Relaxed structures: MnCoAlB2

Films of MnCoAlB2 with (010) faces were cut to different thicknesses. Each has the bulk's composition, and bare surfaces. Indices refer to the conventional cell of the ordered crystal (Amm2). The in-plane lattice was held at the bulk's, and all atoms relaxed.

MnCoAlB2 (Amm2), relaxed in r2SCAN:
{"group": "Amm2", "cell": {"a": 2.783, "b": 2.887, "c": 11.09}, "sites": [["Al", "2b", 0.5, 0, 0.6493], ["B", "2b", 0.5, 0, 0.4424], ["B", "2b", 0.5, 0, 0.8534], ["Co", "2a", 0, 0, 0.298], ["Mn", "2a", 0, 0, 0.9995]]}

The (010) surface of MnCoAlB2 (Amm2), 5.8 Å film, relaxed in PBEsol:
20
Lattice="11.1321 0 0 0 2.7647 0 0 0 17.3264" pbc="T T F"
B 0.65 1.382 6.485
B 7.204 1.382 6.486
Co 2.092 0 6.607
Mn 5.743 0 6.63
Al 9.433 1.382 6.687
Al 3.916 1.382 7.676
Mn 11.075 0 7.907
B 1.625 1.382 7.927
Co 7.883 0 8.024
B 6.203 1.382 7.954
Co 2.317 0 9.303
Mn 5.509 0 9.419
B 0.637 1.382 9.373
B 7.191 1.382 9.4
Al 9.482 1.382 9.651
Al 3.866 1.382 10.639
Mn 0.177 0 10.696
Co 7.658 0 10.719
B 1.638 1.382 10.84
B 6.217 1.382 10.842

The (010) surface of MnCoAlB2 (Amm2), 5.8 Å film, relaxed in r2SCAN:
20
Lattice="11.0899 0 0 0 2.7827 0 0 0 17.3264" pbc="T T F"
B 0.627 1.391 6.474
B 7.21 1.391 6.484
Co 2.059 0 6.597
Mn 5.752 0 6.627
Al 9.381 1.391 6.679
Al 3.906 1.391 7.656
Mn 11.012 0 7.905
B 1.608 1.391 7.908
B 6.192 1.391 7.95
Co 7.866 0 8.076
Co 2.321 0 9.25
Mn 5.467 0 9.422
B 0.647 1.391 9.376
B 7.153 1.391 9.419
Al 9.451 1.391 9.67
Al 3.836 1.391 10.647
Mn 0.207 0 10.699
Co 7.604 0 10.73
B 1.665 1.391 10.842
B 6.172 1.391 10.853

The (010) surface of MnCoAlB2 (Amm2), 7.2 Å film, spin-polarized, relaxed in PBEsol:
25
Lattice="11.1321 0 0 0 2.7647 0 0 0 18.7686" pbc="T T F"
Mn 5.644 0 6.501
B 0.751 1.382 6.48
B 7.236 1.382 6.462
Al 9.443 1.382 6.607
Co 2.179 0 6.659
Mn 11.129 0 7.898
Al 3.91 1.382 7.877
B 6.179 1.382 7.916
Co 7.77 0 7.984
B 1.641 1.382 7.968
Co 2.26 0 9.384
Mn 5.55 0 9.384
B 0.604 1.382 9.384
B 7.141 1.382 9.384
Al 9.458 1.382 9.384
Co 7.77 0 10.784
B 1.641 1.382 10.8
Mn 11.129 0 10.871
Al 3.91 1.382 10.892
B 6.179 1.382 10.852
Co 2.179 0 12.11
Al 9.443 1.382 12.161
Mn 5.644 0 12.268
B 0.751 1.382 12.288
B 7.236 1.382 12.306

The (010) surface of MnCoAlB2 (Amm2), 7.2 Å film, spin-polarized, relaxed in r2SCAN (doubtful):
25
Lattice="11.0899 0 0 0 2.7827 0 0 0 18.7686" pbc="T T F"
Mn 5.612 0 6.272
B 0.74 1.391 6.427
B 7.249 1.391 6.466
Al 9.392 1.391 6.479
Co 2.185 0 6.659
Mn 11.024 0 7.856
Al 3.901 1.391 7.868
B 6.175 1.391 7.887
Co 7.815 0 8.012
B 1.59 1.391 7.958
Co 2.29 0 9.384
Mn 5.527 0 9.384
B 0.564 1.391 9.384
B 7.084 1.391 9.384
Al 9.429 1.391 9.384
Co 7.815 0 10.757
B 1.59 1.391 10.81
Mn 11.024 0 10.913
Al 3.901 1.391 10.9
B 6.175 1.391 10.881
Co 2.185 0 12.109
B 0.74 1.391 12.342
B 7.249 1.391 12.303
Al 9.392 1.391 12.29
Mn 5.612 0 12.496

The (010) surface of MnCoAlB2 (Amm2), 8.7 Å film, relaxed in PBEsol:
30
Lattice="11.1321 0 0 0 2.7647 0 0 0 20.2107" pbc="T T F"
B 0.648 1.382 6.49
B 7.228 1.382 6.453
Mn 5.754 0 6.637
Al 9.424 1.382 6.586
Co 2.083 0 6.653
Al 3.926 1.382 7.734
Mn 11.035 0 7.932
B 1.597 1.382 7.949
B 6.256 1.382 7.933
Co 7.906 0 8.046
Co 2.245 0 9.366
Mn 5.592 0 9.387
B 0.593 1.382 9.379
B 7.196 1.382 9.413
Al 9.471 1.382 9.501
Al 3.905 1.382 10.71
Mn 0.026 0 10.824
Co 7.811 0 10.845
B 1.63 1.382 10.797
B 6.159 1.382 10.832
Co 2.34 0 12.165
Mn 5.469 0 12.279
B 0.69 1.382 12.277
B 7.163 1.382 12.262
Al 9.492 1.382 12.477
Mn 0.188 0 13.573
Co 7.649 0 13.558
Al 3.858 1.382 13.625
B 6.214 1.382 13.721
B 1.662 1.382 13.758

The (010) surface of MnCoAlB2 (Amm2), 8.7 Å film, relaxed in r2SCAN:
30
Lattice="11.0899 0 0 0 2.7827 0 0 0 20.2107" pbc="T T F"
B 7.215 1.391 6.446
B 0.65 1.391 6.483
Mn 5.744 0 6.63
Al 9.375 1.391 6.589
Co 2.068 0 6.663
Al 3.915 1.391 7.737
Mn 10.974 0 7.917
B 1.595 1.391 7.945
B 6.236 1.391 7.924
Co 7.882 0 8.074
Co 2.236 0 9.368
Mn 5.57 0 9.392
B 0.587 1.391 9.371
B 7.167 1.391 9.417
Al 9.435 1.391 9.5
Al 3.89 1.391 10.71
Mn 0.025 0 10.818
Co 7.781 0 10.842
B 1.622 1.391 10.794
B 6.132 1.391 10.84
Co 2.337 0 12.137
Mn 5.429 0 12.294
B 0.691 1.391 12.287
B 7.14 1.391 12.266
Al 9.46 1.391 12.473
Co 7.613 0 13.548
Mn 0.199 0 13.581
Al 3.831 1.391 13.621
B 6.195 1.391 13.727
B 1.67 1.391 13.765

The (010) surface of MnCoAlB2 (Amm2), 10.1 Å film, relaxed in PBEsol:
35
Lattice="11.1321 0 0 0 2.7647 0 0 0 21.6529" pbc="T T F"
B 0.655 1.382 6.5
B 7.206 1.382 6.467
Co 2.097 0 6.624
Mn 5.727 0 6.612
Al 9.441 1.382 6.635
Al 3.921 1.382 7.727
B 1.637 1.382 7.943
B 6.207 1.382 7.928
Co 7.847 0 8.02
Mn 11.1 0 7.974
Co 2.311 0 9.378
Mn 5.529 0 9.383
B 0.662 1.382 9.387
B 7.156 1.382 9.397
Al 9.47 1.382 9.451
Mn 0.065 0 10.826
Co 7.757 0 10.826
B 1.666 1.382 10.826
Al 3.91 1.382 10.826
B 6.139 1.382 10.826
Al 9.47 1.382 12.202
Co 2.311 0 12.275
Mn 5.529 0 12.27
B 0.662 1.382 12.266
B 7.156 1.382 12.256
Co 7.847 0 13.633
Mn 11.1 0 13.679
B 1.637 1.382 13.71
B 6.207 1.382 13.724
Al 3.921 1.382 13.926
Co 2.097 0 15.028
Mn 5.727 0 15.041
Al 9.441 1.382 15.018
B 0.655 1.382 15.153
B 7.206 1.382 15.186

The (010) surface of MnCoAlB2 (Amm2), 10.1 Å film, relaxed in r2SCAN:
35
Lattice="11.0899 0 0 0 2.7827 0 0 0 21.6529" pbc="T T F"
B 0.664 1.391 6.49
B 7.212 1.391 6.46
Co 2.083 0 6.633
Mn 5.735 0 6.599
Al 9.384 1.391 6.645
Al 3.917 1.391 7.717
Mn 11.037 0 7.948
B 1.637 1.391 7.936
B 6.188 1.391 7.915
Co 7.819 0 8.074
Co 2.302 0 9.369
Mn 5.487 0 9.38
B 0.66 1.391 9.376
B 7.112 1.391 9.405
Al 9.436 1.391 9.461
Mn 0.089 0 10.826
Co 7.711 0 10.826
B 1.667 1.391 10.826
Al 3.885 1.391 10.826
B 6.09 1.391 10.826
B 7.112 1.391 12.248
Al 9.436 1.391 12.192
Co 2.302 0 12.284
Mn 5.487 0 12.273
B 0.66 1.391 12.276
Co 7.819 0 13.578
Mn 11.037 0 13.705
B 1.637 1.391 13.717
B 6.188 1.391 13.738
Al 3.917 1.391 13.936
Co 2.083 0 15.02
Al 9.384 1.391 15.008
Mn 5.735 0 15.054
B 0.664 1.391 15.163
B 7.212 1.391 15.193
